Crystal record: Zn3HgSn4O12 (R3)

Zn3HgSn4O12 was built from ZnSnO3 (R3c) by replacing 25% of the Zn by Hg in an ordered pattern.

Method
VASP relaxed the cell in PBE, with PBE PAW potentials (O, Zn, Sn_d, Hg), a 520 eV cutoff, Gaussian smearing of 0.02 eV. That geometry also served for the hybrid PBE0 (VASP). A copy was also relaxed with the machine-learned potential MACE-MPA-0.

Computing times, on virtual CPUs of a shared server
Method | k-points | One run
PBE (VASP) | 5×5×5 | 3.9 min on 2 CPUs
PBE0 (VASP) | 3×3×3 | 16 min on 8 CPUs
MACE-MPA-0 | n/a | under 1 s on 1 CPU
One run is the wall time to compute the 20-atom cell from scratch, at fixed geometry with those k-points, plus any analysis of its bands, orbitals and charges, which differs between methods.

Spin-orbit coupling is left out of the properties listed below, though the crystal holds Hg.

Structure
The crystal is trigonal, R3 (No. 146, hexagonal axes), with a = 5.435 Å, c = 28.569 Å. Its sites are O 9b (0.3191, 0.3541, 0.2135), 9b (0.3101, 0.2541, 0.0477), 9b (0.3193, 0.0160, 0.2942), 9b (0.3656, 0.0155, 0.1306); Hg 3a (0, 0, 0.3696); Zn 3a (0, 0, 0.8629), 3a (0, 0, 0.1067), 3a (0, 0, 0.6084); Sn 3a (0, 0, 0.4999), 3a (0, 0, 0.9961), 3a (0, 0, 0.2491), 3a (0, 0, 0.7524).

Stability
At 0 K, MACE-MPA-0 finds no imaginary vibration in a supercell of 80 atoms. Its PBE energy of mixing from ZnSnO3 and HgSnO3 in the R3c structure is +16 meV/atom.

Properties
Method | Band gap (eV) | Formation energy (eV/atom) | Volume per atom (Å³) | Bulk modulus (GPa)
PBE | 0.53 | −1.381 | 12.18 | n/a
PBE0 | 2.73 | n/a | n/a | n/a
MACE-MPA-0 | n/a | −1.546 | 12.13 | 164

In PBE the gap is direct in this ordered cell; the valence edge is mainly O p.